Ta3Mo3Si8 (Amm2)

This crystal was derived from Mo3Si4 (I4/mmm) by replacing 50% of the Mo by Ta in an ordered pattern.

VASP relaxed the cell in r2SCAN, with PBE PAW potentials (Si, Mo_sv, Ta_pv), a 450 eV cutoff, Gaussian smearing of 0.1 eV. A copy was also relaxed with PBEsol (VASP) and the machine-learned potential MACE-MPA-0.

Computing times, on virtual CPUs of a shared AMD EPYC server
Method | k-points | One run
r2SCAN (VASP) | 7×7×7 | not given
r2SCAN (GPAW) | 7×7×7 | 16 min on 8 CPUs
PBEsol (VASP) | 7×7×7 | not given
rMS-RPBEl (VASP) | 7×7×7 | not given
MACE-MPA-0 | n/a | under 1 s on 1 CPU
One run is the wall time to compute the 14-atom cell from scratch, at fixed geometry with those k-points, plus any analysis of its bands, orbitals and charges, which differs between methods.

The density of states is a broadened average over interpolated bands, and can be 20% or more from the value at the Fermi level itself.

Formation energy (eV/atom): r2SCAN gives −0.360, PBEsol gives −0.479, MACE-MPA-0 gives −0.394
Volume per atom (Å³): r2SCAN gives 14.40, PBEsol gives 14.26, MACE-MPA-0 gives 14.40
Bulk modulus (GPa): MACE-MPA-0 gives 241
Density of states within 0.4 eV of E_F (states/eV per atom): r2SCAN gives 0.30, PBEsol gives 0.32

It has no band gap in r2SCAN, and the states at the Fermi level are mainly Mo d and Ta d.

At 0 K, MACE-MPA-0 finds no imaginary vibration in a supercell of 56 atoms. Its r2SCAN energy of mixing from Mo3Si4 and Ta3Si4 in the I4/mmm structure is +5 meV/atom.

data_Ta3Mo3Si8
_symmetry_space_group_name_H-M 'Amm2'
_symmetry_Int_Tables_number 38
_cell_length_a 4.589
_cell_length_b 4.588
_cell_length_c 19.15
_cell_angle_alpha 90
_cell_angle_beta 90
_cell_angle_gamma 90
loop_
_atom_site_label
_atom_site_fract_x
_atom_site_fract_y
_atom_site_fract_z
Si1 0 0 0.8573
Si2 0.5 0 0.3569
Si3 0.5 0 0.6414
Si4 0 0 0.1414
Si5 0 0 0.5711
Si6 0.5 0 0.0715
Si7 0.5 0 0.9283
Si8 0 0 0.4283
Ta1 0 0 0.9996
Ta2 0.5 0 0.4997
Ta3 0 0 0.7113
Mo1 0.5 0 0.2087
Mo2 0.5 0 0.7924
Mo3 0 0 0.2922